Relaxed structures: ZnSe

Biaxial strain was applied to ZnSe in the (0001) plane. Positive strain is tensile. The atoms and the rest of the lattice relaxed, so that the only stress is the imposed one.

ZnSe (R3m), +0.5% biaxial strain in the (0001) plane, relaxed in HSE06 (VASP):
{"group": "R3m", "cell": {"a": 4.048, "c": 39.416}, "sites": [["Se", "3a", 0, 0, 0.0625], ["Se", "3a", 0, 0, 0.2294], ["Se", "3a", 0, 0, 0.4793], ["Se", "3a", 0, 0, 0.646], ["Zn", "3a", 0, 0, 0.1667], ["Zn", "3a", 0, 0, 0.4165], ["Zn", "3a", 0, 0, 0.5833], ["Zn", "3a", 0, 0, 0.9999]]}

ZnSe (R3m), +0.5% biaxial strain in the (0001) plane, relaxed in r2SCAN (VASP):
{"group": "R3m", "cell": {"a": 4.023, "c": 39.218}, "sites": [["Se", "3a", 0, 0, 0.0625], ["Se", "3a", 0, 0, 0.2294], ["Se", "3a", 0, 0, 0.4792], ["Se", "3a", 0, 0, 0.646], ["Zn", "3a", 0, 0, 0.1667], ["Zn", "3a", 0, 0, 0.4165], ["Zn", "3a", 0, 0, 0.5834], ["Zn", "3a", 0, 0, 0.9999]]}

ZnSe (R3m), +1% biaxial strain in the (0001) plane, relaxed in HSE06 (VASP):
{"group": "R3m", "cell": {"a": 4.068, "c": 39.306}, "sites": [["Se", "3a", 0, 0, 0.0626], ["Se", "3a", 0, 0, 0.2295], ["Se", "3a", 0, 0, 0.4794], ["Se", "3a", 0, 0, 0.6461], ["Zn", "3a", 0, 0, 0.1666], ["Zn", "3a", 0, 0, 0.4164], ["Zn", "3a", 0, 0, 0.5832], ["Zn", "3a", 0, 0, 0.9997]]}

ZnSe (R3m), +1% biaxial strain in the (0001) plane, relaxed in r2SCAN (VASP):
{"group": "R3m", "cell": {"a": 4.043, "c": 39.094}, "sites": [["Se", "3a", 0, 0, 0.3539], ["Se", "3a", 0, 0, 0.5207], ["Se", "3a", 0, 0, 0.7705], ["Se", "3a", 0, 0, 0.9375], ["Zn", "3a", 0, 0, 0.0003], ["Zn", "3a", 0, 0, 0.4166], ["Zn", "3a", 0, 0, 0.5836], ["Zn", "3a", 0, 0, 0.8334]]}

ZnSe (R3m), +1.5% biaxial strain in the (0001) plane, relaxed in HSE06 (VASP):
{"group": "R3m", "cell": {"a": 4.088, "c": 39.191}, "sites": [["Se", "3a", 0, 0, 0.0627], ["Se", "3a", 0, 0, 0.2297], ["Se", "3a", 0, 0, 0.4795], ["Se", "3a", 0, 0, 0.6462], ["Zn", "3a", 0, 0, 0.1665], ["Zn", "3a", 0, 0, 0.4163], ["Zn", "3a", 0, 0, 0.5831], ["Zn", "3a", 0, 0, 0.9996]]}

ZnSe (R3m), +1.5% biaxial strain in the (0001) plane, relaxed in r2SCAN (VASP):
{"group": "R3m", "cell": {"a": 4.063, "c": 38.981}, "sites": [["Se", "3a", 0, 0, 0.3538], ["Se", "3a", 0, 0, 0.5206], ["Se", "3a", 0, 0, 0.7703], ["Se", "3a", 0, 0, 0.9374], ["Zn", "3a", 0, 0, 0.0004], ["Zn", "3a", 0, 0, 0.4167], ["Zn", "3a", 0, 0, 0.5837], ["Zn", "3a", 0, 0, 0.8335]]}

ZnSe (R3m), +1.5% biaxial strain in the (0001) plane, other dimensions held, relaxed in HSE06 (VASP):
{"group": "R3m", "cell": {"a": 4.088, "c": 39.55}, "sites": [["Se", "3a", 0, 0, 0.0626], ["Se", "3a", 0, 0, 0.2295], ["Se", "3a", 0, 0, 0.4794], ["Se", "3a", 0, 0, 0.6461], ["Zn", "3a", 0, 0, 0.1666], ["Zn", "3a", 0, 0, 0.4164], ["Zn", "3a", 0, 0, 0.5832], ["Zn", "3a", 0, 0, 0.9998]]}

ZnSe (R3m), +1.5% biaxial strain in the (0001) plane, other dimensions held, relaxed in r2SCAN (VASP):
{"group": "R3m", "cell": {"a": 4.063, "c": 39.336}, "sites": [["Se", "3a", 0, 0, 0.3539], ["Se", "3a", 0, 0, 0.5207], ["Se", "3a", 0, 0, 0.7705], ["Se", "3a", 0, 0, 0.9375], ["Zn", "3a", 0, 0, 0.0002], ["Zn", "3a", 0, 0, 0.4167], ["Zn", "3a", 0, 0, 0.5836], ["Zn", "3a", 0, 0, 0.8334]]}
